Relaxed structures: TaNb2C3

In TaNb2C3, one C atom in 18 (site 1 of 2) was replaced by O, Si or P. All runs used one cell of 36 atoms, in which the atoms and the lattice relaxed.

TaNb2C3 (C2/m), relaxed in r2SCAN+rVV10:
{"group": "C2/m", "cell": {"a": 5.468, "b": 9.49, "c": 5.466, "beta": 109.31}, "sites": [["C", "4i", 0.2466, 0.5, 0.2471], ["C", "8j", 0.2499, 0.3319, 0.7529], ["Nb", "2a", 0, 0, 0], ["Nb", "2d", 0, 0.5, 0.5], ["Nb", "4h", 0, 0.1655, 0.5], ["Ta", "4g", 0, 0.3337, 0]]}

TaNb2C3 (C2/m), relaxed in HSE06:
{"group": "C2/m", "cell": {"a": 5.447, "b": 9.457, "c": 5.444, "beta": 109.28}, "sites": [["C", "4i", 0.2475, 0.5, 0.248], ["C", "8j", 0.25, 0.3321, 0.7522], ["Nb", "2a", 0, 0, 0], ["Nb", "2d", 0, 0.5, 0.5], ["Nb", "4h", 0, 0.1654, 0.5], ["Ta", "4g", 0, 0.3338, 0]]}

TaNb2C3 (C2/m), relaxed in HISS:
{"group": "C2/m", "cell": {"a": 5.431, "b": 9.43, "c": 5.428, "beta": 109.27}, "sites": [["C", "4i", 0.2473, 0.5, 0.248], ["C", "8j", 0.25, 0.3321, 0.7523], ["Nb", "2a", 0, 0, 0], ["Nb", "2d", 0, 0.5, 0.5], ["Nb", "4h", 0, 0.1655, 0.5], ["Ta", "4g", 0, 0.3338, 0]]}

O substituting for C (site 1 of 2) in TaNb2C3 (C2/m), 1 in 18, relaxed in r2SCAN:
36
Lattice="0.912 -4.7503 5.1802 0.912 4.7503 5.1802 -7.3126 0 5.1688" pbc="T T T"
Nb -0.037 0 0.038
Nb -3.603 0 2.565
C -0.009 -3.129 3.896
C -2.735 -1.58 3.905
C -5.468 0 3.883
O 0.045 0 3.945
C -2.735 1.58 3.905
C -0.009 3.129 3.896
Nb -1.91 0 5.31
C -0.909 -1.59 6.453
C -3.673 0 6.457
C -0.909 1.59 6.453
Nb -5.419 0 7.633
Nb -0.075 -3.082 7.682
Nb -0.075 3.082 7.682
Nb -2.756 -1.597 7.785
Nb 0.031 0 7.75
Nb -2.756 1.597 7.785
C -4.59 -1.582 9.066
C -1.823 0 9.077
C -4.59 1.582 9.066
Ta -3.663 -3.163 10.33
Ta -0.912 -1.581 10.327
Ta -0.912 1.581 10.327
Ta -3.663 3.163 10.33
Ta -6.33 -1.671 10.408
Nb -3.682 0 10.382
Ta -6.33 1.671 10.408
C -5.475 -3.16 11.637
C -2.739 -1.591 11.633
C -5.509 0 11.614
C -0.017 0 11.642
C -2.739 1.591 11.633
C -5.475 3.16 11.637
Nb -4.585 -1.568 12.965
Nb -4.585 1.568 12.965

O substituting for C (site 1 of 2) in TaNb2C3 (C2/m), 1 in 18, relaxed in PBEsol:
36
Lattice="0.9063 -4.7196 5.1466 0.9063 4.7196 5.1466 -7.2627 0 5.1345" pbc="T T T"
Nb -0.022 0 0.024
Nb -3.596 0 2.556
C -0.008 -3.115 3.868
C -2.716 -1.568 3.875
C -5.434 0 3.855
O 0.037 0 3.912
C -2.716 1.568 3.875
C -0.008 3.115 3.868
Nb -1.895 0 5.256
C -0.904 -1.578 6.414
C -3.644 0 6.418
C -0.904 1.578 6.414
Nb -0.062 -3.072 7.639
Nb -5.383 0 7.599
Nb -0.062 3.072 7.639
Nb -5.457 -3.155 7.728
Nb -2.73 -1.584 7.73
Nb 0.019 0 7.706
Nb -2.73 1.584 7.73
Nb -5.457 3.155 7.728
C -4.557 -1.57 9.002
C -1.812 0 9.016
C -4.557 1.57 9.002
Ta -3.638 -3.139 10.27
Ta -6.297 -1.652 10.341
Ta -0.905 -1.573 10.267
Nb -3.653 0 10.299
Ta -0.905 1.573 10.267
Ta -6.297 1.652 10.341
Ta -3.638 3.139 10.27
C -5.466 0 11.545
C -5.44 -3.143 11.564
C -2.721 -1.577 11.56
C -0.014 0 11.569
C -2.721 1.577 11.56
C -5.44 3.143 11.564

O substituting for C (site 1 of 2) in TaNb2C3 (C2/m), 1 in 18, relaxed in r2SCAN+rVV10:
36
Lattice="0.9106 -4.742 5.1712 0.9106 4.742 5.1712 -7.2996 0 5.1595" pbc="T T T"
Nb -0.033 0 0.034
Nb -3.602 0 2.562
C -0.009 -3.124 3.889
C -2.73 -1.577 3.898
C -5.458 0 3.876
O 0.042 0 3.935
C -2.73 1.577 3.898
C -0.009 3.124 3.889
Nb -1.906 0 5.295
C -0.907 -1.587 6.441
C -3.666 0 6.446
C -0.907 1.587 6.441
Nb -5.41 0 7.622
Nb -0.072 -3.08 7.67
Nb 0.026 0 7.739
Nb -0.072 3.08 7.67
Nb -2.748 -1.594 7.77
Nb -2.748 1.594 7.77
C -4.583 -1.578 9.049
C -4.583 1.578 9.049
C -1.819 0 9.061
Ta -3.657 -3.156 10.313
Ta -0.91 -1.579 10.311
Ta -0.91 1.579 10.311
Ta -3.657 3.156 10.313
Ta -6.321 -1.666 10.391
Nb -3.673 0 10.36
Ta -6.321 1.666 10.391
C -5.466 -3.155 11.618
C -2.734 -1.588 11.613
C -5.499 0 11.594
C -0.017 0 11.622
C -2.734 1.588 11.613
C -5.466 3.155 11.618
Nb -4.575 -1.566 12.941
Nb -4.575 1.566 12.941

O substituting for C (site 1 of 2) in TaNb2C3 (C2/m), 1 in 18, relaxed in HSE06:
36
Lattice="0.9064 -4.7259 5.1531 0.9064 4.7259 5.1531 -7.2774 0 5.1435" pbc="T T T"
Nb -0.043 0 0.049
Nb -3.575 0 2.549
C -0.008 -3.118 3.873
C -2.721 -1.569 3.884
C -5.446 0 3.859
O 0.041 0 3.922
C -2.721 1.569 3.884
C -0.008 3.118 3.873
Nb -1.898 0 5.287
C -3.635 -3.145 6.424
C -0.908 -1.581 6.425
C -3.654 0 6.428
C -0.908 1.581 6.425
C -3.635 3.145 6.424
Nb -0.079 -3.067 7.64
Nb -5.391 0 7.596
Nb -0.079 3.067 7.64
Nb -2.746 -1.59 7.743
Nb 0.037 0 7.708
Nb -2.746 1.59 7.743
C -4.567 -1.569 9.016
C -1.821 0 9.024
C -4.567 1.569 9.016
Ta -3.648 -3.149 10.275
Ta -0.912 -1.572 10.274
Nb -3.668 0 10.34
Ta -0.912 1.572 10.274
Ta -3.648 3.149 10.275
Ta -6.302 -1.66 10.352
Ta -6.302 1.66 10.352
C -5.45 -3.145 11.582
C -5.482 0 11.559
C -0.019 0 11.582
C -5.45 3.145 11.582
Nb -4.565 -1.559 12.895
Nb -4.565 1.559 12.895

Si substituting for C (site 1 of 2) in TaNb2C3 (C2/m), 1 in 18, relaxed in r2SCAN:
36
Lattice="0.9237 -4.7923 5.2191 0.9237 4.7923 5.2191 -7.3702 0 5.2012" pbc="T T T"
C -0.004 -3.186 3.932
C -5.503 0 3.928
Si -0.01 0 3.898
C -0.004 3.186 3.932
Ta -4.585 -1.608 5.205
Ta -4.585 1.608 5.205
Nb -1.939 0 5.341
C -3.675 -3.175 6.499
C -6.417 -1.577 6.517
C -0.936 -1.581 6.471
C -3.705 0 6.488
C -6.417 1.577 6.517
C -0.936 1.581 6.471
C -3.675 3.175 6.499
Nb -0.091 -3.081 7.741
Nb -5.416 0 7.714
Nb -0.091 3.081 7.741
Nb -2.779 -1.586 7.829
Nb -0.007 0 7.838
Nb -2.779 1.586 7.829
C -1.858 -3.175 9.135
C -4.596 -1.62 9.143
C -1.829 0 9.14
C -4.596 1.62 9.143
C -1.858 3.175 9.135
Ta -0.916 -1.574 10.419
Nb -3.648 0 10.442
Ta -0.916 1.574 10.419
Ta -6.346 -1.691 10.511
Ta -6.346 1.691 10.511
C -5.527 0 11.721
C -0.02 0 11.719
Nb -4.606 -1.561 13.041
Nb -1.878 0 13.015
Nb -4.606 1.561 13.041
Nb -5.517 0 15.618

Si substituting for C (site 1 of 2) in TaNb2C3 (C2/m), 1 in 18, relaxed in PBEsol:
36
Lattice="0.9167 -4.7607 5.1838 0.9167 4.7607 5.1838 -7.325 0 5.1679" pbc="T T T"
C -0.003 -3.166 3.901
C -5.475 0 3.897
Si -0.011 0 3.872
C -0.003 3.166 3.901
Ta -4.564 -1.593 5.173
Ta -4.564 1.593 5.173
Nb -1.943 0 5.293
C -0.932 -1.563 6.425
C -0.932 1.563 6.425
C -3.655 -3.16 6.459
C -6.379 -1.562 6.487
C -3.679 0 6.452
C -6.379 1.562 6.487
C -3.655 3.16 6.459
Nb -0.09 -3.06 7.683
Nb -5.373 0 7.669
Nb -0.09 3.06 7.683
Nb -2.759 -1.578 7.772
Nb -0.005 0 7.779
Nb -2.759 1.578 7.772
C -1.846 -3.158 9.07
C -4.569 -1.605 9.08
C -1.822 0 9.075
C -4.569 1.605 9.08
C -1.846 3.158 9.07
Ta -0.916 -1.571 10.349
Ta -0.916 1.571 10.349
Ta -6.314 -1.689 10.443
Nb -3.636 0 10.369
Ta -6.314 1.689 10.443
C -5.492 0 11.645
C -0.019 0 11.643
Nb -1.855 0 12.934
Nb -4.575 -1.56 12.957
Nb -4.575 1.56 12.957
Nb -5.489 0 15.528

Si substituting for C (site 1 of 2) in TaNb2C3 (C2/m), 1 in 18, relaxed in r2SCAN+rVV10:
36
Lattice="0.922 -4.7842 5.2102 0.922 4.7842 5.2102 -7.3581 0 5.1926" pbc="T T T"
C -0.004 -3.18 3.925
C -5.494 0 3.922
Si -0.011 0 3.891
C -0.004 3.18 3.925
Nb -1.939 0 5.329
C -3.669 -3.17 6.489
C -6.406 -1.574 6.507
C -0.935 -1.578 6.459
C -3.699 0 6.477
C -6.406 1.574 6.507
C -0.935 1.578 6.459
C -3.669 3.17 6.489
Nb -0.087 -3.074 7.728
Nb -5.404 0 7.706
Nb -0.087 3.074 7.728
Nb -2.772 -1.583 7.816
Nb -0.005 0 7.823
Nb -2.772 1.583 7.816
C -1.855 -3.171 9.12
C -4.589 -1.617 9.128
C -1.827 0 9.124
C -4.589 1.617 9.128
C -1.855 3.171 9.12
Ta -3.658 -3.179 10.407
Ta -0.917 -1.573 10.4
Nb -3.646 0 10.425
Ta -0.917 1.573 10.4
Ta -3.658 3.179 10.407
Ta -6.338 -1.687 10.493
Ta -6.338 1.687 10.493
C -5.518 0 11.701
C -0.019 0 11.7
Nb -4.599 -1.56 13.019
Nb -1.87 0 12.994
Nb -4.599 1.56 13.019
Nb -5.512 0 15.593

Si substituting for C (site 1 of 2) in TaNb2C3 (C2/m), 1 in 18, relaxed in HSE06:
36
Lattice="0.9193 -4.7674 5.1924 0.9193 4.7674 5.1924 -7.3298 0 5.1736" pbc="T T T"
C -0.001 -3.169 3.908
C -5.473 0 3.904
Si -0.018 0 3.869
C -0.001 3.169 3.908
Nb -1.931 0 5.319
C -0.933 -1.57 6.439
C -0.933 1.57 6.439
C -3.655 -3.159 6.472
C -6.385 -1.564 6.486
C -3.684 0 6.458
C -6.385 1.564 6.486
C -3.655 3.159 6.472
Nb -0.084 -3.051 7.699
Nb -5.377 0 7.68
Nb -0.084 3.051 7.699
Nb -2.759 -1.575 7.79
Nb -0.008 0 7.798
Nb -2.759 1.575 7.79
C -1.843 -3.164 9.084
C -4.57 -1.608 9.09
C -1.822 0 9.089
C -4.57 1.608 9.09
C -1.843 3.164 9.084
Ta -3.643 -3.165 10.373
Ta -0.912 -1.565 10.362
Nb -3.626 0 10.387
Ta -0.912 1.565 10.362
Ta -3.643 3.165 10.373
Ta -6.31 -1.673 10.458
Ta -6.31 1.673 10.458
C -5.492 0 11.664
C -0.012 0 11.668
Nb -1.865 0 12.947
Nb -4.585 -1.55 12.973
Nb -4.585 1.55 12.973
Nb -5.49 0 15.53

P substituting for C (site 1 of 2) in TaNb2C3 (C2/m), 1 in 18, relaxed in r2SCAN:
36
Lattice="0.9226 -4.7889 5.2209 0.9226 4.7889 5.2209 -7.3616 0 5.203" pbc="T T T"
Nb 0.002 0 0.007
C -0.005 -3.179 3.931
C -5.499 0 3.923
P 0 0 3.914
C -0.005 3.179 3.931
Ta -4.583 -1.601 5.202
Ta -4.583 1.601 5.202
Nb -1.938 0 5.36
C -3.671 -3.174 6.501
C -6.405 -1.579 6.52
C -0.935 -1.58 6.479
C -3.696 0 6.496
C -6.405 1.579 6.52
C -0.935 1.58 6.479
C -3.671 3.174 6.501
Nb -0.094 -3.087 7.731
Nb -5.419 0 7.685
Nb -0.094 3.087 7.731
Nb -2.778 -1.595 7.829
Nb 0.006 0 7.823
Nb -2.778 1.595 7.829
C -1.853 -3.172 9.139
C -4.593 -1.616 9.148
C -1.829 0 9.142
C -4.593 1.616 9.148
C -1.853 3.172 9.139
Ta -0.909 -1.58 10.418
Ta -0.909 1.58 10.418
Ta -6.34 -1.705 10.517
Nb -3.659 0 10.461
Ta -6.34 1.705 10.517
C -5.528 0 11.719
C -0.018 0 11.721
Nb -1.851 0 13.02
Nb -4.606 -1.569 13.053
Nb -4.606 1.569 13.053

P substituting for C (site 1 of 2) in TaNb2C3 (C2/m), 1 in 18, relaxed in PBEsol:
36
Lattice="0.9155 -4.7569 5.1845 0.9155 4.7569 5.1845 -7.3128 0 5.1682" pbc="T T T"
C -0.004 -3.16 3.9
C -5.466 0 3.894
P -0.004 0 3.885
C -0.004 3.16 3.9
Ta -4.561 -1.59 5.174
Nb -7.309 0 5.173
Ta -4.561 1.59 5.174
Nb -1.937 0 5.303
C -0.931 -1.564 6.433
C -0.931 1.564 6.433
C -3.649 -3.158 6.46
C -6.366 -1.564 6.484
C -3.67 0 6.457
C -6.366 1.564 6.484
C -3.649 3.158 6.46
Nb -0.082 -3.068 7.676
Nb -5.375 0 7.652
Nb -0.082 3.068 7.676
Nb -2.752 -1.583 7.772
Nb 0.001 0 7.772
Nb -2.752 1.583 7.772
C -1.84 -3.156 9.072
C -4.564 -1.601 9.081
C -1.82 0 9.075
C -4.564 1.601 9.081
C -1.84 3.156 9.072
Ta -0.911 -1.574 10.349
Ta -0.911 1.574 10.349
Ta -6.31 -1.692 10.446
Nb -3.638 0 10.378
Ta -6.31 1.692 10.446
C -5.488 0 11.643
C -0.016 0 11.643
Nb -1.839 0 12.938
Nb -4.57 -1.564 12.96
Nb -4.57 1.564 12.96

P substituting for C (site 1 of 2) in TaNb2C3 (C2/m), 1 in 18, relaxed in r2SCAN+rVV10:
36
Lattice="0.9206 -4.7804 5.2111 0.9206 4.7804 5.2111 -7.3494 0 5.194" pbc="T T T"
Nb 0.002 0 0.006
C -0.005 -3.173 3.924
C -5.49 0 3.916
P -0.001 0 3.906
C -0.005 3.173 3.924
Ta -4.578 -1.599 5.195
Ta -4.578 1.599 5.195
Nb -1.938 0 5.346
C -3.665 -3.169 6.489
C -6.395 -1.575 6.51
C -0.934 -1.577 6.466
C -3.69 0 6.484
C -6.395 1.575 6.51
C -0.934 1.577 6.466
C -3.665 3.169 6.489
Nb -0.09 -3.082 7.717
Nb -5.408 0 7.677
Nb -0.09 3.082 7.717
Nb -2.771 -1.592 7.813
Nb 0.005 0 7.809
Nb -2.771 1.592 7.813
C -1.85 -3.168 9.122
C -4.586 -1.612 9.131
C -1.827 0 9.125
C -4.586 1.612 9.131
C -1.85 3.168 9.122
Ta -0.91 -1.578 10.399
Nb -3.654 0 10.44
Ta -0.91 1.578 10.399
Ta -6.334 -1.701 10.498
Ta -6.334 1.701 10.498
C -5.519 0 11.698
C -0.019 0 11.7
Nb -4.597 -1.567 13.028
Nb -1.848 0 12.998
Nb -4.597 1.567 13.028

P substituting for C (site 1 of 2) in TaNb2C3 (C2/m), 1 in 18, relaxed in HSE06:
36
Lattice="0.918 -4.7627 5.1924 0.918 4.7627 5.1924 -7.3228 0 5.1743" pbc="T T T"
Nb 0 0 0.012
C -0.002 -3.163 3.905
C -5.473 0 3.897
P -0.006 0 3.886
C -0.002 3.163 3.905
Nb -1.928 0 5.336
C -0.931 -1.568 6.446
C -0.931 1.568 6.446
C -3.653 -3.158 6.47
C -6.375 -1.567 6.49
C -3.675 0 6.465
C -6.375 1.567 6.49
C -3.653 3.158 6.47
Nb -5.384 0 7.648
Nb -0.095 -3.065 7.69
Nb -0.095 3.065 7.69
Nb -2.763 -1.587 7.785
Nb 0.008 0 7.774
Nb -2.763 1.587 7.785
C -1.839 -3.159 9.085
C -4.568 -1.603 9.094
C -1.823 0 9.087
C -4.568 1.603 9.094
C -1.839 3.159 9.085
Ta -3.642 -3.171 10.364
Ta -0.904 -1.572 10.362
Nb -3.641 0 10.409
Ta -0.904 1.572 10.362
Ta -3.642 3.171 10.364
Ta -6.306 -1.692 10.458
Ta -6.306 1.692 10.458
C -5.496 0 11.659
C -0.014 0 11.664
Nb -1.837 0 12.947
Nb -4.581 -1.561 12.977
Nb -4.581 1.561 12.977

P substituting for C (site 1 of 2) in TaNb2C3 (C2/m), 1 in 18, relaxed in HISS:
36
Lattice="0.9151 -4.7493 5.1769 0.9151 4.7493 5.1769 -7.3051 0 5.1598" pbc="T T T"
Nb -0.011 0 0.015
C -0.003 -3.152 3.895
C -5.457 0 3.887
P -0.008 0 3.873
C -0.003 3.152 3.895
Nb -1.921 0 5.326
C -0.929 -1.565 6.428
C -3.668 0 6.444
C -0.929 1.565 6.428
C -3.643 -3.148 6.451
C -6.359 -1.564 6.469
C -6.359 1.564 6.469
C -3.643 3.148 6.451
Nb -5.368 0 7.628
Nb -0.101 -3.05 7.672
Nb 0.027 0 7.744
Nb -0.101 3.05 7.672
Nb -2.761 -1.584 7.765
Nb -2.761 1.584 7.765
C -1.835 -3.151 9.06
C -4.558 -1.598 9.068
C -1.82 0 9.058
C -4.558 1.598 9.068
C -1.835 3.151 9.06
Ta -3.631 -3.161 10.328
Ta -0.905 -1.565 10.326
Ta -0.905 1.565 10.326
Ta -3.631 3.161 10.328
Ta -6.288 -1.687 10.423
Nb -3.642 0 10.4
Ta -6.288 1.687 10.423
C -5.487 0 11.621
C -0.016 0 11.63
Nb -4.575 -1.552 12.939
Nb -1.823 0 12.903
Nb -4.575 1.552 12.939
